Cs4PdNiSb4 (C2/m)

This crystal was built from Cs4PdNiAs4 (C2/m; itself made from Cs2PdBi2 by substitution) by replacing As by Sb.

VASP relaxed the cell in PBEsol, with PBE PAW potentials (Ni, Pd, Sb, Cs_sv), a 450 eV cutoff, Gaussian smearing of 0.02 eV. That geometry also served for the hybrid HSE06 (VASP) and LAK (VASP). A copy was also relaxed with the machine-learned potential PET-OMat-S.

Computing times, on virtual CPUs of a shared server
Method | k-points | One run
PBEsol (VASP) | 4×4×4 | 2.5 min on 2 CPUs
LAK (VASP) | 4×4×4 | 15 min on 2 CPUs
HSE06 (VASP) | 2×2×2 | 4.4 min on 4 CPUs
PET-OMat-S | n/a | under 1 s on 1 CPU
One run is the wall time to compute the 10-atom cell from scratch, at fixed geometry with those k-points, plus any analysis of its bands, orbitals and charges, which differs between methods.

The HSE06 k-mesh misses a band edge, which was reached by a step of 0.15 eV along the PBEsol bands. The properties listed below are for a state with no moment on Ni. In PBEsol, the conduction edge lies off the points of symmetry and was only roughly located, which at times puts the electron mass 10% or more off.

Property | Method and value
Band gap (eV) | PBEsol gives 0.50, HSE06 gives 1.21, LAK gives 0.66
Formation energy (eV/atom) | PBEsol gives −0.430, PET-OMat-S gives −0.409
Volume per atom (Å³) | PBEsol gives 36.96, PET-OMat-S gives 39.86
Bulk modulus (GPa) | PET-OMat-S gives 14
Harmonic-mean electron mass (m_e) | PBEsol gives 0.333

In PBEsol the gap is indirect; the valence edge is mainly Ni d and Sb p.

At 0 K, PET-OMat-S finds a vibration that is very soft or unstable.

data_Cs4PdNiSb4
_symmetry_space_group_name_H-M 'C2/m'
_symmetry_Int_Tables_number 12
_cell_length_a 14.817
_cell_length_b 7.554
_cell_length_c 6.606
_cell_angle_alpha 90
_cell_angle_beta 91.23
_cell_angle_gamma 90
loop_
_atom_site_label
_atom_site_fract_x
_atom_site_fract_y
_atom_site_fract_z
Ni1 0 0 0.5
Sb1 0.405 0.3146 0.2638
Pd1 0 0 0
Cs1 0.6053 0 0.2427
Cs2 0.2002 0 0.2479